Relaxed structures: Au3In2

Biaxial strain was applied to Au3In2 in the (10-10) plane. Positive strain is tensile. The atoms and the rest of the lattice relaxed, so that the only stress is the imposed one.

Au3In2 (P-3m1), unstable to distortion according to a learned potential, relaxed in r2SCAN:
{"group": "P-3m1", "cell": {"a": 4.621, "c": 5.738}, "sites": [["Au", "1a", 0, 0, 0], ["Au", "2d", "1/3", "2/3", 0.1925], ["In", "2d", "1/3", "2/3", 0.6776]]}

Au3In2 (P-3m1), unstable to distortion according to a learned potential, relaxed in HSE06:
{"group": "P-3m1", "cell": {"a": 4.663, "c": 5.623}, "sites": [["Au", "1a", 0, 0, 0], ["Au", "2d", "1/3", "2/3", 0.1811], ["In", "2d", "1/3", "2/3", 0.6704]]}

Au3In2 (P-3m1), -0.8% biaxial strain in the (10-10) plane, relaxed in r2SCAN:
{"group": "C2/m", "cell": {"a": 8.13, "b": 4.584, "c": 5.692, "beta": 91.15}, "sites": [["Au", "2a", 0, 0, 0], ["Au", "4i", 0.1709, 0.5, 0.8083], ["In", "4i", 0.1601, 0.5, 0.3218]]}

Au3In2 (P-3m1), -0.8% biaxial strain in the (10-10) plane, relaxed in PBEsol:
{"group": "C2/m", "cell": {"a": 8.053, "b": 4.542, "c": 5.653, "beta": 91.12}, "sites": [["Au", "2a", 0, 0, 0], ["Au", "4i", 0.17, 0.5, 0.815], ["In", "4i", 0.1612, 0.5, 0.3264]]}

Au3In2 (P-3m1), -0.8% biaxial strain in the (10-10) plane, relaxed in HSE06:
{"group": "C2/m", "cell": {"a": 8.218, "b": 4.626, "c": 5.577, "beta": 90.73}, "sites": [["Au", "2a", 0, 0, 0], ["Au", "4i", 0.1698, 0.5, 0.82], ["In", "4i", 0.1609, 0.5, 0.3293]]}

Au3In2 (P-3m1), +0.8% biaxial strain in the (10-10) plane, relaxed in r2SCAN:
{"group": "C2/m", "cell": {"a": 7.881, "b": 4.658, "c": 5.784, "beta": 91.09}, "sites": [["Au", "2a", 0, 0, 0], ["Au", "4i", 0.163, 0.5, 0.1934], ["In", "4i", 0.1726, 0.5, 0.677]]}

Au3In2 (P-3m1), +0.8% biaxial strain in the (10-10) plane, relaxed in PBEsol:
{"group": "C2/m", "cell": {"a": 7.818, "b": 4.615, "c": 5.744, "beta": 91.01}, "sites": [["Au", "2a", 0, 0, 0], ["Au", "4i", 0.1639, 0.5, 0.1867], ["In", "4i", 0.1714, 0.5, 0.6728]]}

Au3In2 (P-3m1), +0.8% biaxial strain in the (10-10) plane, relaxed in HSE06:
{"group": "C2/m", "cell": {"a": 7.944, "b": 4.701, "c": 5.667, "beta": 90.64}, "sites": [["Au", "2a", 0, 0, 0], ["Au", "4i", 0.1626, 0.5, 0.1833], ["In", "4i", 0.1736, 0.5, 0.6715]]}

Au3In2 (P-3m1), +1.6% biaxial strain in the (10-10) plane, relaxed in r2SCAN:
{"group": "C2/m", "cell": {"a": 7.79, "b": 4.695, "c": 5.83, "beta": 91.69}, "sites": [["Au", "2a", 0, 0, 0], ["Au", "4i", 0.1618, 0.5, 0.1946], ["In", "4i", 0.176, 0.5, 0.6767]]}

Au3In2 (P-3m1), +1.6% biaxial strain in the (10-10) plane, relaxed in PBEsol:
{"group": "C2/m", "cell": {"a": 7.728, "b": 4.652, "c": 5.79, "beta": 91.66}, "sites": [["Au", "2a", 0, 0, 0], ["Au", "4i", 0.1625, 0.5, 0.1877], ["In", "4i", 0.1748, 0.5, 0.6726]]}

Au3In2 (P-3m1), +1.6% biaxial strain in the (10-10) plane, relaxed in HSE06:
{"group": "C2/m", "cell": {"a": 7.853, "b": 4.738, "c": 5.713, "beta": 91.38}, "sites": [["Au", "2a", 0, 0, 0], ["Au", "4i", 0.1598, 0.5, 0.1852], ["In", "4i", 0.1782, 0.5, 0.6728]]}

Au3In2 (P-3m1), +1.6% biaxial strain in the (10-10) plane, other dimensions held, relaxed in r2SCAN:
{"group": "C2/m", "cell": {"a": 8.003, "b": 4.695, "c": 5.83, "beta": 90.0}, "sites": [["Au", "2a", 0, 0, 0], ["Au", "4i", 0.1616, 0.5, 0.1972], ["In", "4i", 0.174, 0.5, 0.6815]]}

Au3In2 (P-3m1), +1.6% biaxial strain in the (10-10) plane, other dimensions held, relaxed in PBEsol:
{"group": "C2/m", "cell": {"a": 7.93, "b": 4.652, "c": 5.789, "beta": 90.0}, "sites": [["Au", "2a", 0, 0, 0], ["Au", "4i", 0.1636, 0.5, 0.1892], ["In", "4i", 0.1718, 0.5, 0.6766]]}

Au3In2 (P-3m1), +1.6% biaxial strain in the (10-10) plane, other dimensions held, relaxed in HSE06:
{"group": "C2/m", "cell": {"a": 8.077, "b": 4.738, "c": 5.712, "beta": 90.0}, "sites": [["Au", "2a", 0, 0, 0], ["Au", "4i", 0.1637, 0.5, 0.1849], ["In", "4i", 0.1718, 0.5, 0.6738]]}
